Tetragonal NbRu2Ni3Al4 from first principles

This crystal was built from TiRu2Ni3Al4 (P4mm; itself made from NiAl by substitution) by replacing Ti by Nb.

r2SCAN: meta-GGA DFT (VASP), gave the structure
SevenNet-0: machine-learned potential, relaxed for itself

Computing times, on virtual CPUs of a shared Intel Xeon server
Method | k-points | One run
r2SCAN (VASP) | 11×11×3 | 3.8 min on 6 CPUs
r2SCAN+rVV10 (VASP) | 11×11×3 | 11 min on 2 CPUs
SevenNet-0 | n/a | under 1 s on 1 CPU
One run is the wall time to compute the 10-atom cell from scratch, at fixed geometry with those k-points, plus any analysis of its bands, orbitals and charges, which differs between methods.

The properties listed below are for a state with no moment on Ni. Optical values are for the mean permittivity over polarisations, from direct transitions, broadened by 0.1 eV or more, and lack excitons, local fields and phonons. They have a k-mesh of their own (18×18×6), which can leave them a few per cent off. Free electrons have Gaussian fillings of 0.2 eV here, and an assumed damping of 0.1 eV. In tests on known metals, the reflectance of orange or red light was typically 5 points off, but up to 30 in coloured ones such as copper and gold. In tests on known crystals, the index and extinction at 193 nm were typically 0.1 off, and at times 0.6. The density of states is a broadened average over interpolated bands, and can be 20% or more from the value at the Fermi level itself.

Property | r2SCAN | SevenNet-0
Formation energy (eV/atom) | −0.614 | −0.660
Volume per atom (Å³) | 12.98 | 13.28
Reflectance at 589 nm (%) | 47.5 | n/a
Refractive index at 589 nm | 3.04 | n/a
Extinction coefficient at 193 nm | 2.25 | n/a
Bulk modulus (GPa) | n/a | 194
Density of states at E_F (states/eV per atom) | 0.54 | n/a

It has no band gap in r2SCAN, and the states at the Fermi level are mainly Ni d and Ru d.

At 0 K, SevenNet-0 finds no imaginary vibration in a supercell of 40 atoms.

Tetragonal, P4mm (No. 99), with a = 2.976 Å, c = 14.653 Å
Al 1b (1/2, 1/2, 0.1007), 1b (1/2, 1/2, 0.2913), 1b (1/2, 1/2, 0.4862), 1b (1/2, 1/2, 0.9121)
Nb 1b (1/2, 1/2, 0.7030)
Ni 1a (0, 0, 0.0094), 1a (0, 0, 0.1922), 1a (0, 0, 0.8231)
Ru 1a (0, 0, 0.3870), 1a (0, 0, 0.5948)